Relaxed structures: ZrSiO4

In ZrSiO4, a fraction x of the Zr atoms was replaced by Ti. Every composition used one cell of 12 atoms with 2 of these sites, and the atoms and the lattice relaxed.

ZrSiO4 (I41/amd), relaxed in r2SCAN (VASP):
{"group": "I4_1/amd", "origin": 2, "cell": {"a": 6.623, "c": 5.996}, "sites": [["O", "16h", 0, 0.0658, 0.6959], ["Si", "4a", 0, 0.25, 0.875], ["Zr", "4b", 0, 0.25, 0.375]]}

ZrSiO4 (I41/amd), relaxed in WC (Quantum ESPRESSO):
{"group": "I4_1/amd", "origin": 2, "cell": {"a": 6.626, "c": 5.989}, "sites": [["O", "16h", 0, 0.0655, 0.694], ["Si", "4a", 0, 0.25, 0.875], ["Zr", "4b", 0, 0.25, 0.375]]}

ZrSiO4 (I41/amd), relaxed in MS1 (VASP):
{"group": "I4_1/amd", "origin": 2, "cell": {"a": 6.642, "c": 6.007}, "sites": [["O", "16h", 0, 0.0662, 0.6956], ["Si", "4a", 0, 0.25, 0.875], ["Zr", "4b", 0, 0.25, 0.375]]}

ZrSiO4 (I41/amd), relaxed in HSEsol (VASP):
{"group": "I4_1/amd", "origin": 2, "cell": {"a": 6.576, "c": 5.946}, "sites": [["O", "16h", 0, 0.0658, 0.6947], ["Si", "4a", 0, 0.25, 0.875], ["Zr", "4b", 0, 0.25, 0.375]]}

ZrSiO4 (I41/amd), relaxed in vdW-DF-cx (SIESTA):
{"group": "I4_1/amd", "origin": 2, "cell": {"a": 6.616, "c": 6.039}, "sites": [["O", "16h", 0, 0.0647, 0.6935], ["Si", "4a", 0, 0.25, 0.875], ["Zr", "4b", 0, 0.25, 0.375]]}

ZrTiSi2O8 (I-4m2), relaxed in r2SCAN (VASP):
{"group": "I-4m2", "cell": {"a": 6.474, "c": 5.936}, "sites": [["O", "8i", 0, 0.1914, 0.3212], ["O", "8i", 0, 0.3175, 0.9353], ["Si", "2b", 0, 0, 0.5], ["Si", "2d", 0, 0.5, 0.75], ["Ti", "2c", 0, 0.5, 0.25], ["Zr", "2a", 0, 0, 0]]}

ZrTiSi2O8 (I-4m2), relaxed in WC (Quantum ESPRESSO):
{"group": "I-4m2", "cell": {"a": 6.478, "c": 5.928}, "sites": [["O", "8i", 0, 0.1917, 0.3194], ["O", "8i", 0, 0.3175, 0.9377], ["Si", "2b", 0, 0, 0.5], ["Si", "2d", 0, 0.5, 0.75], ["Ti", "2c", 0, 0.5, 0.25], ["Zr", "2a", 0, 0, 0]]}

ZrTiSi2O8 (I-4m2), relaxed in MS1 (VASP):
{"group": "I-4m2", "cell": {"a": 6.503, "c": 5.941}, "sites": [["O", "8i", 0, 0.1903, 0.3205], ["O", "8i", 0, 0.3181, 0.936], ["Si", "2b", 0, 0, 0.5], ["Si", "2d", 0, 0.5, 0.75], ["Ti", "2c", 0, 0.5, 0.25], ["Zr", "2a", 0, 0, 0]]}

ZrTiSi2O8 (I-4m2), relaxed in HSEsol (VASP):
{"group": "I-4m2", "cell": {"a": 6.421, "c": 5.879}, "sites": [["O", "8i", 0, 0.192, 0.3203], ["O", "8i", 0, 0.3179, 0.9376], ["Si", "2b", 0, 0, 0.5], ["Si", "2d", 0, 0.5, 0.75], ["Ti", "2c", 0, 0.5, 0.25], ["Zr", "2a", 0, 0, 0]]}

ZrTiSi2O8 (I-4m2), relaxed in vdW-DF-cx (SIESTA):
{"group": "I-4m2", "cell": {"a": 6.465, "c": 5.977}, "sites": [["O", "8i", 0, 0.1927, 0.3187], ["O", "8i", 0, 0.3168, 0.9382], ["Si", "2b", 0, 0, 0.5], ["Si", "2d", 0, 0.5, 0.75], ["Ti", "2c", 0, 0.5, 0.25], ["Zr", "2a", 0, 0, 0]]}

TiSiO4 (I41/amd), relaxed in r2SCAN (VASP):
{"group": "I4_1/amd", "origin": 2, "cell": {"a": 6.279, "c": 5.911}, "sites": [["O", "16h", 0, 0.0584, 0.6916], ["Si", "4a", 0, 0.25, 0.875], ["Ti", "4b", 0, 0.25, 0.375]]}

TiSiO4 (I41/amd), relaxed in WC (Quantum ESPRESSO):
{"group": "I4_1/amd", "origin": 2, "cell": {"a": 6.286, "c": 5.901}, "sites": [["O", "16h", 0, 0.0586, 0.6892], ["Si", "4a", 0, 0.25, 0.875], ["Ti", "4b", 0, 0.25, 0.375]]}

TiSiO4 (I41/amd), relaxed in MS1 (VASP):
{"group": "I4_1/amd", "origin": 2, "cell": {"a": 6.327, "c": 5.895}, "sites": [["O", "16h", 0, 0.0605, 0.6896], ["Si", "4a", 0, 0.25, 0.875], ["Ti", "4b", 0, 0.25, 0.375]]}

TiSiO4 (I41/amd), relaxed in HSEsol (VASP):
{"group": "I4_1/amd", "origin": 2, "cell": {"a": 6.22, "c": 5.854}, "sites": [["O", "16h", 0, 0.0583, 0.6898], ["Si", "4a", 0, 0.25, 0.875], ["Ti", "4b", 0, 0.25, 0.375]]}

TiSiO4 (I41/amd), relaxed in vdW-DF-cx (SIESTA):
{"group": "I4_1/amd", "origin": 2, "cell": {"a": 6.274, "c": 5.949}, "sites": [["O", "16h", 0, 0.0578, 0.6887], ["Si", "4a", 0, 0.25, 0.875], ["Ti", "4b", 0, 0.25, 0.375]]}
